Relaxed structures: NiS

The amount of Cl in NiS was varied, by putting it in place of one S atom in cells of 30 and 12 atoms. In each cell the atoms and the lattice relaxed.

NiS (R3m), relaxed in r2SCAN (VASP):
{"group": "R3m", "cell": {"a": 9.505, "c": 3.124}, "sites": [["Ni", "9b", 0.1753, 0.0876, 0.4845], ["S", "9b", 0.1093, 0.5547, 0.674]]}

NiS (R3m), relaxed in BLYP+U (VASP):
{"group": "R3m", "cell": {"a": 9.885, "c": 3.152}, "sites": [["Ni", "9b", 0.1686, 0.0843, 0.4876], ["S", "9b", 0.1089, 0.2177, 0.0042]]}

Cl substituting for S in NiS (R3m), 16.7% Cl, relaxed in r2SCAN (VASP):
12
Lattice="0.0601 -5.5083 -2.0048 4.9011 2.8297 -2.3479 4.7403 -2.8062 2.0048" pbc="T T T"
Ni 5.094 -4.297 -3.056
Ni 3.626 -1.754 -3.056
Ni 6.014 -2.071 -2.735
S 6.358 -3.75 -1.222
S 4.731 -0.933 -1.222
Cl 3.056 -3.779 -0.778
S 8.01 -0.918 -0.099
S 4.939 -6.434 -0.046
S 1.698 -0.821 -0.046
Ni 6.087 -2.029 0.281
Ni 4.908 -4.237 0.457
Ni 3.585 -1.946 0.457

Cl substituting for S in NiS (R3m), 16.7% Cl, relaxed in PBEsol (Quantum ESPRESSO):
12
Lattice="0.0513 -5.4626 -1.9737 4.8673 2.8102 -2.3017 4.7051 -2.7757 1.9737" pbc="T T T"
Ni 5.058 -4.262 -3.022
Ni 3.594 -1.727 -3.022
Ni 5.973 -2.044 -2.647
S 6.29 -3.748 -1.2
S 4.655 -0.917 -1.2
Cl 3.019 -3.749 -0.76
S 7.949 -0.903 -0.108
S 4.933 -6.365 -0.041
S 1.711 -0.784 -0.041
Ni 6.049 -2 0.249
Ni 4.859 -4.196 0.476
Ni 3.552 -1.932 0.476

Cl substituting for S in NiS (R3m), 16.7% Cl, relaxed in LDA (CP2K):
12
Lattice="0.0558 -5.3977 -1.9598 4.801 2.7718 -2.2849 4.6466 -2.7472 1.9598" pbc="T T T"
Ni 4.994 -4.209 -3.001
Ni 3.554 -1.715 -3.001
Ni 5.889 -2.03 -2.632
S 6.217 -3.707 -1.193
S 4.601 -0.907 -1.193
Cl 2.981 -3.709 -0.753
S 7.834 -0.907 -0.101
S 4.874 -6.282 -0.04
S 1.699 -0.783 -0.04
Ni 5.961 -1.988 0.251
Ni 4.801 -4.144 0.473
Ni 3.514 -1.915 0.473
